Relaxed structures: Hf3ZrS5Se3

One point defect at a time was put into Hf3ZrS5Se3: S vacancy (site 4 of 5); Se vacancy (site 3 of 3). The perfect cell has 36 atoms. Its lattice was held, and the atoms relaxed.

A neutral S vacancy (site 4 of 5) in Hf3ZrS5Se3 (Pm), 36-atom cell, relaxed in r2SCAN+D3(BJ) (VASP):
35
Lattice="-8.7062 0 0.0725 0.4215 0 -8.7993 0 -11.0325 0" pbc="T T T"
Zr 0.391 -7.297 -8.711
Zr 0.391 -3.735 -8.711
Se -6.348 -9.196 -8.41
Se -6.348 -1.836 -8.41
Se -6.344 -5.516 -8.276
S -3.544 0 -7.047
S -3.573 -7.364 -6.842
S -3.573 -3.668 -6.842
Hf -1.759 -9.148 -6.64
Hf -1.87 -5.516 -6.582
Hf -1.759 -1.884 -6.64
S -0.083 0 -6.3
S -0.096 -7.342 -6.219
S -0.096 -3.69 -6.219
Hf -4.05 0 -4.751
Se -5.988 -9.258 -4.71
Se -6.015 -5.516 -4.748
Se -5.988 -1.775 -4.71
Hf -4.145 -7.352 -4.372
Hf -4.145 -3.68 -4.372
Se -2.327 -9.258 -3.965
Se -2.327 -1.775 -3.965
Se -2.298 -5.516 -3.928
S -8.29 -7.24 -2.435
S -8.29 -3.793 -2.435
S -8.073 0 -2.449
Hf -6.685 -8.955 -2.188
Hf -6.685 -2.077 -2.188
Hf -6.395 -5.516 -2.083
S -4.74 -7.41 -1.885
S -4.74 -3.623 -1.885
S -1.789 -9.182 -0.286
S -1.828 -5.516 -0.258
S -1.789 -1.851 -0.286
Zr -0.011 0 -0.003

A neutral S vacancy (site 4 of 5) in Hf3ZrS5Se3 (Pm), 36-atom cell, relaxed in PBE+D3(BJ) (VASP):
35
Lattice="-8.5886 0 0.122 0.4668 0 -8.6779 0 -10.9506 0" pbc="T T T"
Zr 0.424 -7.248 -8.598
Zr 0.424 -3.702 -8.598
Se -6.188 -9.127 -8.207
Se -6.188 -1.823 -8.207
Se -6.201 -5.475 -8.073
S -3.496 0 -6.956
S -3.529 -7.307 -6.767
S -3.529 -3.643 -6.767
Hf -1.7 -9.081 -6.535
Hf -1.82 -5.475 -6.479
Hf -1.7 -1.869 -6.535
S -0.01 0 -6.183
S -0.019 -7.289 -6.103
S -0.019 -3.661 -6.103
Se -5.921 -9.184 -4.655
Se -5.946 -5.475 -4.675
Se -5.921 -1.767 -4.655
Hf -3.968 0 -4.644
Hf -4.06 -7.307 -4.283
Hf -4.06 -3.643 -4.283
Se -2.222 -9.187 -3.852
Se -2.222 -1.764 -3.852
Se -2.195 -5.475 -3.829
S -8.187 -7.19 -2.386
S -8.187 -3.76 -2.386
S -7.985 0 -2.406
Hf -6.565 -8.897 -2.109
Hf -6.565 -2.053 -2.109
Hf -6.276 -5.475 -2.015
S -4.612 -7.357 -1.78
S -4.612 -3.594 -1.78
S -1.804 -9.116 -0.314
S -1.823 -5.475 -0.294
S -1.804 -1.835 -0.314
Zr -0.022 0 -0.01

A neutral Se vacancy (site 3 of 3) in Hf3ZrS5Se3 (Pm), 36-atom cell, relaxed in r2SCAN+D3(BJ) (VASP):
35
Lattice="-8.7062 0 0.0725 0.4215 0 -8.7993 0 -11.0325 0" pbc="T T T"
Zr 0.303 -7.313 -8.797
Zr 0.303 -0.042 -8.797
Se -6.409 -5.515 -8.35
Se -6.409 -1.84 -8.35
Se -6.441 -9.194 -8.141
S -3.615 -3.677 -6.896
S -3.625 -11.031 -6.791
S -3.625 -7.357 -6.791
Hf -1.846 -5.478 -6.703
Hf -1.846 -1.877 -6.703
Hf -1.855 -9.194 -6.621
S -0.142 -7.345 -6.3
S -0.137 -3.677 -6.318
S -0.142 -0.01 -6.3
Se -5.976 -5.598 -4.804
Se -5.976 -1.757 -4.804
Hf -4.216 -3.677 -4.424
Hf -3.905 -7.145 -4.338
Hf -3.905 -0.21 -4.338
Se -2.18 -5.409 -3.96
Se -2.18 -1.946 -3.96
Se -2.328 -9.194 -3.948
S -8.16 -3.677 -2.475
S -8.143 -10.966 -2.425
S -8.143 -7.422 -2.425
Hf -6.449 -5.529 -2.149
Hf -6.449 -1.826 -2.149
S -4.725 -10.955 -1.984
S -4.725 -7.433 -1.984
S -4.712 -3.677 -1.934
Hf -6.503 -9.194 -1.79
S -1.874 -5.51 -0.352
S -1.874 -1.845 -0.352
S -1.87 -9.194 -0.276
Zr -0.024 -3.677 -0.051

A neutral Se vacancy (site 3 of 3) in Hf3ZrS5Se3 (Pm), 36-atom cell, relaxed in PBE+D3(BJ) (VASP):
35
Lattice="-8.5886 0 0.122 0.4668 0 -8.6779 0 -10.9506 0" pbc="T T T"
Se -6.248 -5.475 -8.147
Se -6.248 -1.826 -8.147
Se -6.287 -9.125 -7.947
S -3.571 -3.65 -6.823
S -3.58 -10.947 -6.717
S -3.58 -7.304 -6.717
Hf -1.792 -5.436 -6.6
Hf -1.792 -1.865 -6.6
Hf -1.799 -9.125 -6.52
S -0.067 -7.291 -6.185
S -0.069 -3.65 -6.196
S -0.067 -0.01 -6.185
Se -5.916 -5.557 -4.738
Se -5.916 -1.743 -4.738
Hf -3.836 -7.1 -4.256
Hf -4.134 -3.65 -4.337
Hf -3.836 -0.201 -4.256
Se -2.087 -5.372 -3.862
Se -2.087 -1.928 -3.862
Se -2.223 -9.125 -3.842
S -8.047 -10.881 -2.381
S -8.047 -7.37 -2.381
S -8.062 -3.65 -2.423
Hf -6.337 -5.49 -2.077
Hf -6.337 -1.811 -2.077
S -4.601 -10.879 -1.877
S -4.601 -7.372 -1.877
S -4.592 -3.65 -1.836
Hf -6.394 -9.125 -1.724
S -1.877 -5.465 -0.381
S -1.877 -1.835 -0.381
S -1.873 -9.125 -0.307
Zr -0.023 -3.65 -0.056
Zr -0.13 -7.254 -0.006
Zr -0.13 -0.046 -0.006
